Relaxed structures: Nb2MoCu

One point defect at a time was put into Nb2MoCu: Nb-on-Cu antisite; Cu-on-Nb antisite; Mo-on-Nb antisite. The perfect cell has 32 atoms. Its lattice was held, and the atoms relaxed.

Nb2MoCu (P4/mmm), relaxed in r2SCAN+D3(BJ)-ATM:
{"group": "P4/mmm", "cell": {"a": 3.251, "c": 5.954}, "sites": [["Cu", "1d", 0.5, 0.5, 0.5], ["Mo", "1c", 0.5, 0.5, 0], ["Nb", "2g", 0, 0, 0.2525]]}

A neutral Nb-on-Cu antisite in Nb2MoCu (P4/mmm), 32-atom cell, relaxed in r2SCAN:
{"group": "I4/mmm", "cell": {"a": 9.216, "c": 11.954}, "sites": [["Cu", "2a", 0, 0, 0], ["Cu", "4c", 0, 0.5, 0], ["Cu", "8h", 0.2436, 0.2436, 0.5], ["Mo", "4d", 0, 0.5, 0.25], ["Mo", "4e", 0, 0, 0.2397], ["Mo", "8f", 0.25, 0.25, 0.25], ["Nb", "2b", 0, 0, 0.5], ["Nb", "16n", 0, 0.2496, 0.1206], ["Nb", "16n", 0, 0.2516, 0.3717]]}

A neutral Nb-on-Cu antisite in Nb2MoCu (P4/mmm), 32-atom cell, relaxed in PBEsol:
{"group": "I4/mmm", "cell": {"a": 9.159, "c": 11.839}, "sites": [["Cu", "2a", 0, 0, 0], ["Cu", "4c", 0, 0.5, 0], ["Cu", "8h", 0.2438, 0.2438, 0.5], ["Mo", "4d", 0, 0.5, 0.25], ["Mo", "4e", 0, 0, 0.2396], ["Mo", "8f", 0.25, 0.25, 0.25], ["Nb", "2b", 0, 0, 0.5], ["Nb", "16n", 0, 0.2498, 0.1202], ["Nb", "16n", 0, 0.2515, 0.3719]]}

A neutral Nb-on-Cu antisite in Nb2MoCu (P4/mmm), 32-atom cell, relaxed in r2SCAN+D3(BJ)-ATM:
{"group": "I4/mmm", "cell": {"a": 9.195, "c": 11.909}, "sites": [["Cu", "2a", 0, 0, 0], ["Cu", "4c", 0, 0.5, 0], ["Cu", "8h", 0.2436, 0.2436, 0.5], ["Mo", "4d", 0, 0.5, 0.25], ["Mo", "4e", 0, 0, 0.2396], ["Mo", "8f", 0.25, 0.25, 0.25], ["Nb", "2b", 0, 0, 0.5], ["Nb", "16n", 0, 0.2497, 0.1203], ["Nb", "16n", 0, 0.2517, 0.3718]]}

A neutral Cu-on-Nb antisite in Nb2MoCu (P4/mmm), 32-atom cell, relaxed in r2SCAN:
{"group": "I4mm", "cell": {"a": 9.216, "c": 11.954}, "sites": [["Cu", "2a", 0, 0, 0.8687], ["Cu", "8d", 0, 0.2428, 0.7502], ["Cu", "8d", 0, 0.2472, 0.2511], ["Mo", "8d", 0, 0.2491, 0.5008], ["Mo", "8d", 0, 0.2506, 0.999], ["Nb", "2a", 0, 0, 0.1195], ["Nb", "2a", 0, 0, 0.3729], ["Nb", "2a", 0, 0, 0.6275], ["Nb", "4b", 0, 0.5, 0.1311], ["Nb", "4b", 0, 0.5, 0.3764], ["Nb", "8c", 0.2463, 0.2463, 0.8738], ["Nb", "8c", 0.2472, 0.2472, 0.1242]]}

A neutral Cu-on-Nb antisite in Nb2MoCu (P4/mmm), 32-atom cell, relaxed in PBEsol:
{"group": "I4mm", "cell": {"a": 9.159, "c": 11.839}, "sites": [["Cu", "2a", 0, 0, 0.8684], ["Cu", "8d", 0, 0.2425, 0.7504], ["Cu", "8d", 0, 0.2473, 0.251], ["Mo", "8d", 0, 0.2491, 0.5008], ["Mo", "8d", 0, 0.2505, 0.9989], ["Nb", "2a", 0, 0, 0.1197], ["Nb", "2a", 0, 0, 0.3728], ["Nb", "2a", 0, 0, 0.6273], ["Nb", "4b", 0, 0.5, 0.1312], ["Nb", "4b", 0, 0.5, 0.376], ["Nb", "8c", 0.2466, 0.2466, 0.8736], ["Nb", "8c", 0.2473, 0.2473, 0.1246]]}

A neutral Cu-on-Nb antisite in Nb2MoCu (P4/mmm), 32-atom cell, relaxed in r2SCAN+D3(BJ)-ATM:
{"group": "I4mm", "cell": {"a": 9.195, "c": 11.909}, "sites": [["Cu", "2a", 0, 0, 0.8686], ["Cu", "8d", 0, 0.2426, 0.7502], ["Cu", "8d", 0, 0.2472, 0.2511], ["Mo", "8d", 0, 0.2491, 0.5008], ["Mo", "8d", 0, 0.2505, 0.999], ["Nb", "2a", 0, 0, 0.1197], ["Nb", "2a", 0, 0, 0.3728], ["Nb", "2a", 0, 0, 0.6277], ["Nb", "4b", 0, 0.5, 0.1313], ["Nb", "4b", 0, 0.5, 0.3762], ["Nb", "8c", 0.2463, 0.2463, 0.8735], ["Nb", "8c", 0.2472, 0.2472, 0.1244]]}

A neutral Mo-on-Nb antisite in Nb2MoCu (P4/mmm), 32-atom cell, relaxed in r2SCAN:
{"group": "I4mm", "cell": {"a": 9.216, "c": 11.954}, "sites": [["Cu", "8d", 0, 0.2478, 0.7508], ["Cu", "8d", 0, 0.2491, 0.2497], ["Mo", "2a", 0, 0, 0.8761], ["Mo", "8d", 0, 0.2485, 0.9983], ["Mo", "8d", 0, 0.2501, 0.5005], ["Nb", "2a", 0, 0, 0.1253], ["Nb", "2a", 0, 0, 0.3748], ["Nb", "2a", 0, 0, 0.63], ["Nb", "4b", 0, 0.5, 0.1266], ["Nb", "4b", 0, 0.5, 0.3735], ["Nb", "8c", 0.2495, 0.2495, 0.1258], ["Nb", "8c", 0.2497, 0.2497, 0.8733]]}

A neutral Mo-on-Nb antisite in Nb2MoCu (P4/mmm), 32-atom cell, relaxed in PBEsol:
{"group": "I4mm", "cell": {"a": 9.159, "c": 11.839}, "sites": [["Cu", "8d", 0, 0.2478, 0.7508], ["Cu", "8d", 0, 0.2493, 0.2496], ["Mo", "2a", 0, 0, 0.8758], ["Mo", "8d", 0, 0.2486, 0.9984], ["Mo", "8d", 0, 0.25, 0.5004], ["Nb", "2a", 0, 0, 0.1257], ["Nb", "2a", 0, 0, 0.3743], ["Nb", "2a", 0, 0, 0.6299], ["Nb", "4b", 0, 0.5, 0.1269], ["Nb", "4b", 0, 0.5, 0.3733], ["Nb", "8c", 0.2495, 0.2495, 0.1261], ["Nb", "8c", 0.2496, 0.2496, 0.8731]]}

A neutral Mo-on-Nb antisite in Nb2MoCu (P4/mmm), 32-atom cell, relaxed in r2SCAN+D3(BJ)-ATM:
{"group": "I4mm", "cell": {"a": 9.195, "c": 11.909}, "sites": [["Cu", "8d", 0, 0.2479, 0.7508], ["Cu", "8d", 0, 0.2491, 0.2497], ["Mo", "2a", 0, 0, 0.8758], ["Mo", "8d", 0, 0.2485, 0.9983], ["Mo", "8d", 0, 0.2501, 0.5005], ["Nb", "2a", 0, 0, 0.1255], ["Nb", "2a", 0, 0, 0.3746], ["Nb", "2a", 0, 0, 0.6302], ["Nb", "4b", 0, 0.5, 0.1268], ["Nb", "4b", 0, 0.5, 0.3733], ["Nb", "8c", 0.2495, 0.2495, 0.126], ["Nb", "8c", 0.2497, 0.2497, 0.8731]]}
